Relaxed structures: Ti3TaNb4Ru8

Biaxial strain was applied to Ti3TaNb4Ru8 in the (100) plane. Positive strain is tensile. The atoms and the rest of the lattice relaxed, so that the only stress is the imposed one.

Ti3TaNb4Ru8 (P4mm), relaxed in PBE (VASP):
{"group": "P4mm", "cell": {"a": 3.068, "c": 26.247}, "sites": [["Nb", "1a", 0, 0, 0.2503], ["Nb", "1a", 0, 0, 0.4965], ["Nb", "1a", 0, 0, 0.6263], ["Nb", "1a", 0, 0, 0.8733], ["Ru", "1b", 0.5, 0.5, 0.0667], ["Ru", "1b", 0.5, 0.5, 0.1835], ["Ru", "1b", 0.5, 0.5, 0.3158], ["Ru", "1b", 0.5, 0.5, 0.4318], ["Ru", "1b", 0.5, 0.5, 0.5614], ["Ru", "1b", 0.5, 0.5, 0.6905], ["Ru", "1b", 0.5, 0.5, 0.8068], ["Ru", "1b", 0.5, 0.5, 0.9434], ["Ta", "1a", 0, 0, 0.0036], ["Ti", "1a", 0, 0, 0.1271], ["Ti", "1a", 0, 0, 0.3734], ["Ti", "1a", 0, 0, 0.7497]]}

Ti3TaNb4Ru8 (P4mm), -0.5% biaxial strain in the (100) plane, relaxed in r2SCAN (VASP):
{"group": "Pmm2", "cell": {"a": 3.045, "b": 3.072, "c": 25.99}, "sites": [["Nb", "1a", 0, 0, 0.1266], ["Nb", "1a", 0, 0, 0.374], ["Nb", "1a", 0, 0, 0.5034], ["Nb", "1a", 0, 0, 0.7496], ["Ru", "1d", 0.5, 0.5, 0.0557], ["Ru", "1d", 0.5, 0.5, 0.1939], ["Ru", "1d", 0.5, 0.5, 0.3102], ["Ru", "1d", 0.5, 0.5, 0.4384], ["Ru", "1d", 0.5, 0.5, 0.568], ["Ru", "1d", 0.5, 0.5, 0.6841], ["Ru", "1d", 0.5, 0.5, 0.8165], ["Ru", "1d", 0.5, 0.5, 0.9334], ["Ta", "1a", 0, 0, 0.9963], ["Ti", "1a", 0, 0, 0.2505], ["Ti", "1a", 0, 0, 0.6266], ["Ti", "1a", 0, 0, 0.8728]]}

Ti3TaNb4Ru8 (P4mm), -0.5% biaxial strain in the (100) plane, relaxed in PBE (VASP):
{"group": "Pmm2", "cell": {"a": 3.053, "b": 3.081, "c": 26.115}, "sites": [["Nb", "1a", 0, 0, 0.1268], ["Nb", "1a", 0, 0, 0.3738], ["Nb", "1a", 0, 0, 0.5034], ["Nb", "1a", 0, 0, 0.7497], ["Ru", "1d", 0.5, 0.5, 0.0567], ["Ru", "1d", 0.5, 0.5, 0.1932], ["Ru", "1d", 0.5, 0.5, 0.3095], ["Ru", "1d", 0.5, 0.5, 0.4387], ["Ru", "1d", 0.5, 0.5, 0.5682], ["Ru", "1d", 0.5, 0.5, 0.6842], ["Ru", "1d", 0.5, 0.5, 0.8164], ["Ru", "1d", 0.5, 0.5, 0.9332], ["Ta", "1a", 0, 0, 0.9964], ["Ti", "1a", 0, 0, 0.2504], ["Ti", "1a", 0, 0, 0.6266], ["Ti", "1a", 0, 0, 0.8728]]}

Ti3TaNb4Ru8 (P4mm), +0.5% biaxial strain in the (100) plane, relaxed in r2SCAN (VASP):
{"group": "Pmm2", "cell": {"a": 3.049, "b": 3.076, "c": 26.251}, "sites": [["Nb", "1a", 0, 0, 0.2501], ["Nb", "1a", 0, 0, 0.4965], ["Nb", "1a", 0, 0, 0.6261], ["Nb", "1a", 0, 0, 0.8735], ["Ru", "1d", 0.5, 0.5, 0.0665], ["Ru", "1d", 0.5, 0.5, 0.1833], ["Ru", "1d", 0.5, 0.5, 0.3151], ["Ru", "1d", 0.5, 0.5, 0.4309], ["Ru", "1d", 0.5, 0.5, 0.5645], ["Ru", "1d", 0.5, 0.5, 0.6895], ["Ru", "1d", 0.5, 0.5, 0.8057], ["Ru", "1d", 0.5, 0.5, 0.9448], ["Ta", "1a", 0, 0, 0.0037], ["Ti", "1a", 0, 0, 0.1271], ["Ti", "1a", 0, 0, 0.3731], ["Ti", "1a", 0, 0, 0.7496]]}

Ti3TaNb4Ru8 (P4mm), +0.5% biaxial strain in the (100) plane, relaxed in PBE (VASP):
{"group": "Pmm2", "cell": {"a": 3.056, "b": 3.083, "c": 26.378}, "sites": [["Nb", "1a", 0, 0, 0.2502], ["Nb", "1a", 0, 0, 0.4965], ["Nb", "1a", 0, 0, 0.6263], ["Nb", "1a", 0, 0, 0.8733], ["Ru", "1d", 0.5, 0.5, 0.0666], ["Ru", "1d", 0.5, 0.5, 0.1834], ["Ru", "1d", 0.5, 0.5, 0.3158], ["Ru", "1d", 0.5, 0.5, 0.4318], ["Ru", "1d", 0.5, 0.5, 0.5615], ["Ru", "1d", 0.5, 0.5, 0.6905], ["Ru", "1d", 0.5, 0.5, 0.8067], ["Ru", "1d", 0.5, 0.5, 0.9436], ["Ta", "1a", 0, 0, 0.0036], ["Ti", "1a", 0, 0, 0.1271], ["Ti", "1a", 0, 0, 0.3733], ["Ti", "1a", 0, 0, 0.7497]]}

Ti3TaNb4Ru8 (P4mm), +1% biaxial strain in the (100) plane, relaxed in r2SCAN (VASP):
{"group": "Pmm2", "cell": {"a": 3.038, "b": 3.091, "c": 26.382}, "sites": [["Nb", "1a", 0, 0, 0.2501], ["Nb", "1a", 0, 0, 0.4965], ["Nb", "1a", 0, 0, 0.6261], ["Nb", "1a", 0, 0, 0.8735], ["Ru", "1d", 0.5, 0.5, 0.0664], ["Ru", "1d", 0.5, 0.5, 0.1832], ["Ru", "1d", 0.5, 0.5, 0.3151], ["Ru", "1d", 0.5, 0.5, 0.4308], ["Ru", "1d", 0.5, 0.5, 0.5645], ["Ru", "1d", 0.5, 0.5, 0.6895], ["Ru", "1d", 0.5, 0.5, 0.8057], ["Ru", "1d", 0.5, 0.5, 0.945], ["Ta", "1a", 0, 0, 0.0038], ["Ti", "1a", 0, 0, 0.1271], ["Ti", "1a", 0, 0, 0.3731], ["Ti", "1a", 0, 0, 0.7496]]}

Ti3TaNb4Ru8 (P4mm), +1% biaxial strain in the (100) plane, relaxed in PBE (VASP):
{"group": "Pmm2", "cell": {"a": 3.043, "b": 3.099, "c": 26.509}, "sites": [["Nb", "1a", 0, 0, 0.2502], ["Nb", "1a", 0, 0, 0.4965], ["Nb", "1a", 0, 0, 0.6263], ["Nb", "1a", 0, 0, 0.8733], ["Ru", "1d", 0.5, 0.5, 0.0666], ["Ru", "1d", 0.5, 0.5, 0.1833], ["Ru", "1d", 0.5, 0.5, 0.3158], ["Ru", "1d", 0.5, 0.5, 0.4317], ["Ru", "1d", 0.5, 0.5, 0.5616], ["Ru", "1d", 0.5, 0.5, 0.6905], ["Ru", "1d", 0.5, 0.5, 0.8067], ["Ru", "1d", 0.5, 0.5, 0.9437], ["Ta", "1a", 0, 0, 0.0037], ["Ti", "1a", 0, 0, 0.127], ["Ti", "1a", 0, 0, 0.3733], ["Ti", "1a", 0, 0, 0.7497]]}

Ti3TaNb4Ru8 (P4mm), +1% biaxial strain in the (100) plane, other dimensions held, relaxed in r2SCAN (VASP):
{"group": "Pmm2", "cell": {"a": 3.061, "b": 3.091, "c": 26.382}, "sites": [["Nb", "1a", 0, 0, 0.2501], ["Nb", "1a", 0, 0, 0.4965], ["Nb", "1a", 0, 0, 0.6261], ["Nb", "1a", 0, 0, 0.8735], ["Ru", "1d", 0.5, 0.5, 0.0664], ["Ru", "1d", 0.5, 0.5, 0.1833], ["Ru", "1d", 0.5, 0.5, 0.3147], ["Ru", "1d", 0.5, 0.5, 0.4306], ["Ru", "1d", 0.5, 0.5, 0.5651], ["Ru", "1d", 0.5, 0.5, 0.6891], ["Ru", "1d", 0.5, 0.5, 0.8055], ["Ru", "1d", 0.5, 0.5, 0.9454], ["Ta", "1a", 0, 0, 0.0038], ["Ti", "1a", 0, 0, 0.1271], ["Ti", "1a", 0, 0, 0.373], ["Ti", "1a", 0, 0, 0.7496]]}

Ti3TaNb4Ru8 (P4mm), +1% biaxial strain in the (100) plane, other dimensions held, relaxed in PBE (VASP):
{"group": "Pmm2", "cell": {"a": 3.068, "b": 3.099, "c": 26.509}, "sites": [["Nb", "1a", 0, 0, 0.2502], ["Nb", "1a", 0, 0, 0.4966], ["Nb", "1a", 0, 0, 0.6262], ["Nb", "1a", 0, 0, 0.8733], ["Ru", "1d", 0.5, 0.5, 0.0664], ["Ru", "1d", 0.5, 0.5, 0.1833], ["Ru", "1d", 0.5, 0.5, 0.3158], ["Ru", "1d", 0.5, 0.5, 0.4318], ["Ru", "1d", 0.5, 0.5, 0.5619], ["Ru", "1d", 0.5, 0.5, 0.6902], ["Ru", "1d", 0.5, 0.5, 0.8065], ["Ru", "1d", 0.5, 0.5, 0.944], ["Ta", "1a", 0, 0, 0.0037], ["Ti", "1a", 0, 0, 0.1271], ["Ti", "1a", 0, 0, 0.3734], ["Ti", "1a", 0, 0, 0.7496]]}
